Relaxed structures: SrYCuS3

One point defect at a time was put into SrYCuS3: S vacancy (next to 2 Sr and 3 Y); Y vacancy. The perfect cell has 36 atoms. Its lattice was held, and the atoms relaxed.

SrYCuS3 (P21/m), relaxed in PBEsol:
{"group": "P2_1/m", "cell": {"a": 8.165, "b": 3.874, "c": 8.521, "beta": 103.62}, "sites": [["Cu", "2e", 0.0847, 0.25, 0.5884], ["S", "2e", 0.1046, 0.25, 0.8632], ["S", "2e", 0.2128, 0.75, 0.5111], ["S", "2e", 0.4375, 0.75, 0.1645], ["Sr", "2e", 0.1868, 0.25, 0.2363], ["Y", "2e", 0.3277, 0.75, 0.8321]]}

SrYCuS3 (P21/m), relaxed in r2SCAN+D3(BJ)-ATM:
{"group": "P2_1/m", "cell": {"a": 8.225, "b": 3.908, "c": 8.587, "beta": 103.62}, "sites": [["Cu", "2e", 0.0835, 0.25, 0.5871], ["S", "2e", 0.1054, 0.25, 0.8624], ["S", "2e", 0.2134, 0.75, 0.5118], ["S", "2e", 0.4376, 0.75, 0.1639], ["Sr", "2e", 0.1875, 0.25, 0.2365], ["Y", "2e", 0.3279, 0.75, 0.8316]]}

A neutral S vacancy (next to 2 Sr and 3 Y) in SrYCuS3 (P21/m), 36-atom cell, spin-polarized, relaxed in r2SCAN:
35
Lattice="8.2736 -3.9234 0.0379 -2.0696 3.9234 8.3778 -8.2736 -7.8467 -0.0379" pbc="T T T"
S -1.178 -10.778 1.143
S -1.181 -6.875 1.149
S -1.174 -2.945 1.161
S -4.992 -6.867 1.339
Y -3.08 -8.828 1.388
S 3.282 -6.865 1.379
Y -3.072 -4.908 1.406
Y 5.205 -4.9 1.441
S 3.28 -2.942 1.378
Sr 1.058 -8.829 1.981
Sr 1.055 -4.905 1.979
Sr 1.055 -0.98 1.981
Cu -1.544 -6.874 3.457
Cu -1.549 -2.946 3.465
Cu 6.737 -2.93 3.49
S -2.766 -8.827 4.072
S -2.779 -4.909 4.099
S -2.756 -0.976 4.083
S 0.705 -6.87 4.301
S 0.691 -2.945 4.297
S 0.71 0.987 4.303
Cu -8.785 -4.904 4.884
Cu -0.528 -4.914 4.919
Cu -0.52 -0.971 4.921
Sr -3.13 -6.863 6.399
Sr -3.119 -2.946 6.406
Sr -3.132 0.983 6.39
Y -7.275 -2.958 6.946
Y 1.002 -2.943 6.974
S -5.347 -0.999 6.998
S 2.923 -0.964 7.033
Y 0.993 0.995 6.986
S -0.887 -4.915 7.225
S -0.893 -0.974 7.224
S -0.911 2.945 7.219

A neutral S vacancy (next to 2 Sr and 3 Y) in SrYCuS3 (P21/m), 36-atom cell, spin-polarized, relaxed in PBEsol:
35
Lattice="8.1648 -3.8737 0.0367 -2.0431 3.8737 8.2721 -8.1648 -7.7474 -0.0367" pbc="T T T"
S -1.147 -10.632 1.117
S -1.149 -6.795 1.124
S -1.139 -2.909 1.132
S -4.931 -6.786 1.326
Y -3.032 -8.717 1.41
S 3.231 -6.778 1.369
Y -3.027 -4.844 1.377
Y 5.141 -4.84 1.408
S 3.233 -2.9 1.364
Sr 1.043 -8.716 1.947
Sr 1.035 -4.843 1.942
Sr 1.031 -0.968 1.939
Cu -1.523 -6.781 3.406
Cu -1.538 -2.91 3.407
Cu 6.652 -2.897 3.438
S -2.725 -8.715 4.039
S -2.725 -0.961 4.035
S -2.754 -4.848 4.056
S 0.71 -6.781 4.245
S 0.694 -2.908 4.234
S 0.718 0.973 4.245
Cu -8.643 -4.843 4.837
Cu -0.513 -4.845 4.864
Cu -0.503 -0.965 4.864
Sr -3.071 -6.786 6.324
Sr -3.063 -2.896 6.323
Sr -3.096 0.968 6.322
Y -7.217 -2.889 6.87
Y 0.99 -2.906 6.894
S -5.275 -0.995 6.894
S 2.887 -0.943 6.925
Y 0.943 0.951 6.908
S -0.906 -4.846 7.14
S -0.909 -0.967 7.138
S -0.917 2.907 7.138

A neutral S vacancy (next to 2 Sr and 3 Y) in SrYCuS3 (P21/m), 36-atom cell, spin-polarized, relaxed in r2SCAN+D3(BJ)-ATM:
35
Lattice="8.2252 -3.9075 0.0364 -2.0588 3.9075 8.337 -8.2252 -7.8151 -0.0364" pbc="T T T"
S -1.16 -10.734 1.131
S -1.163 -6.847 1.137
S -1.157 -2.933 1.149
S -4.964 -6.839 1.342
Y -3.058 -8.793 1.374
S 3.263 -6.838 1.38
Y -3.05 -4.888 1.395
Y 5.178 -4.88 1.429
S 3.26 -2.93 1.381
Sr 1.057 -8.793 1.973
Sr 1.053 -4.885 1.972
Sr 1.053 -0.976 1.974
Cu -1.537 -6.846 3.439
Cu -1.542 -2.934 3.447
Cu 6.696 -2.919 3.47
S -2.762 -8.79 4.052
S -2.775 -4.888 4.08
S -2.751 -0.973 4.065
S 0.713 -6.843 4.278
S 0.698 -2.933 4.274
S 0.718 0.984 4.281
Cu -8.735 -4.884 4.863
Cu -0.524 -4.895 4.897
Cu -0.516 -0.967 4.899
Sr -3.124 -6.831 6.365
Sr -3.111 -2.938 6.373
Sr -3.119 0.98 6.356
Y -7.233 -2.951 6.917
Y 0.989 -2.931 6.944
S -5.316 -0.994 6.955
S 2.904 -0.96 6.989
Y 0.985 0.995 6.956
S -0.893 -4.898 7.195
S -0.898 -0.968 7.195
S -0.918 2.934 7.189

A neutral Y vacancy in SrYCuS3 (P21/m), 36-atom cell, relaxed in r2SCAN:
35
Lattice="8.2736 -3.9234 0.0379 -2.0696 3.9234 8.3778 -8.2736 -7.8467 -0.0379" pbc="T T T"
S -1.062 -6.996 1.176
S -1.114 -2.853 1.153
S 7.08 -2.942 1.212
S -5.044 -6.955 1.349
Y -3.071 -8.754 1.357
S 3.189 -6.752 1.393
Y 5.178 -4.979 1.397
S 3.293 -2.941 1.404
Sr 0.95 -4.9 1.848
Sr 1.191 -8.831 1.947
Sr 1.049 -0.976 1.901
Cu -1.609 -6.765 3.389
Cu -1.611 -3.042 3.388
Cu 6.685 -2.938 3.514
S -2.702 -8.814 4.093
S -2.671 -1 4.081
S -2.639 -4.903 4.153
S 0.562 -6.863 4.313
S 0.564 -2.947 4.306
S 0.651 0.987 4.323
Cu -8.784 -4.901 4.856
Cu -0.499 -4.904 4.933
Cu -0.494 -0.982 4.888
Sr -3.098 -6.866 6.495
Sr -3.14 -2.915 6.539
Sr -3.155 0.951 6.522
S -5.393 -0.98 6.676
S -5.344 -4.914 6.958
S 2.921 -0.971 6.995
Y 1.064 -2.983 7.122
Y -7.203 -2.907 7.078
Y 0.997 0.987 7.052
S -0.881 -4.911 7.239
S -0.89 -0.972 7.193
S -0.89 2.942 7.201

A neutral Y vacancy in SrYCuS3 (P21/m), 36-atom cell, relaxed in PBEsol:
35
Lattice="8.1648 -3.8737 0.0367 -2.0431 3.8737 8.2721 -8.1648 -7.7474 -0.0367" pbc="T T T"
S -1.159 -10.651 1.145
S -1.091 -2.827 1.133
S -1.044 -6.895 1.151
Y -3.028 -8.647 1.334
S -4.976 -6.856 1.343
S 3.153 -6.679 1.384
Y 5.115 -4.912 1.373
S 3.246 -2.905 1.4
Sr 0.945 -4.839 1.841
Sr 1.16 -8.719 1.926
Sr 1.036 -0.965 1.89
Cu -1.585 -6.709 3.349
Cu -1.586 -2.977 3.348
Cu 6.603 -2.902 3.452
S -2.678 -8.705 4.047
S -2.654 -0.983 4.038
S -2.62 -4.841 4.083
S 0.588 -2.91 4.248
S 0.584 -6.775 4.254
S 0.66 0.973 4.261
Cu -8.66 -4.84 4.817
Cu -0.483 -0.968 4.848
Cu -0.493 -4.841 4.878
Sr -3.062 -6.775 6.393
Sr -3.099 -2.886 6.435
Sr -3.111 0.942 6.429
S -5.32 -0.969 6.593
S -5.276 -4.852 6.86
S 2.884 -0.957 6.896
Y -7.123 -2.873 6.985
Y 1.039 -2.941 7.025
Y 0.974 0.974 6.966
S -0.899 -0.963 7.117
S -0.902 2.906 7.125
S -0.894 -4.846 7.154

A neutral Y vacancy in SrYCuS3 (P21/m), 36-atom cell, relaxed in r2SCAN+D3(BJ)-ATM:
35
Lattice="8.2252 -3.9075 0.0364 -2.0588 3.9075 8.337 -8.2252 -7.8151 -0.0364" pbc="T T T"
S -1.1 -2.85 1.141
S -1.173 -10.744 1.162
S -1.053 -6.957 1.162
Y -3.048 -8.719 1.347
S -5.006 -6.916 1.355
S 3.183 -6.737 1.399
Y 5.155 -4.959 1.385
S 3.275 -2.93 1.41
Sr 1.182 -8.795 1.945
Sr 0.956 -4.881 1.851
Sr 1.05 -0.972 1.902
Cu -1.605 -6.739 3.367
Cu -1.605 -3.029 3.367
Cu 6.647 -2.926 3.493
S -2.698 -8.779 4.074
S -2.644 -4.882 4.121
S -2.665 -0.996 4.062
S 0.565 -6.834 4.292
S 0.571 -2.937 4.285
S 0.66 0.982 4.302
Cu -8.733 -4.883 4.839
Cu -0.506 -4.883 4.908
Cu -0.49 -0.977 4.869
Sr -3.087 -6.837 6.451
Sr -3.126 -2.904 6.495
Sr -3.139 0.948 6.482
S -5.362 -0.976 6.639
S -5.315 -4.893 6.915
Y -7.168 -2.894 7.048
S 2.903 -0.968 6.951
Y 0.987 0.983 7.022
Y 1.053 -2.972 7.09
S -0.891 -4.89 7.207
S -0.894 -0.971 7.165
S -0.896 2.931 7.174
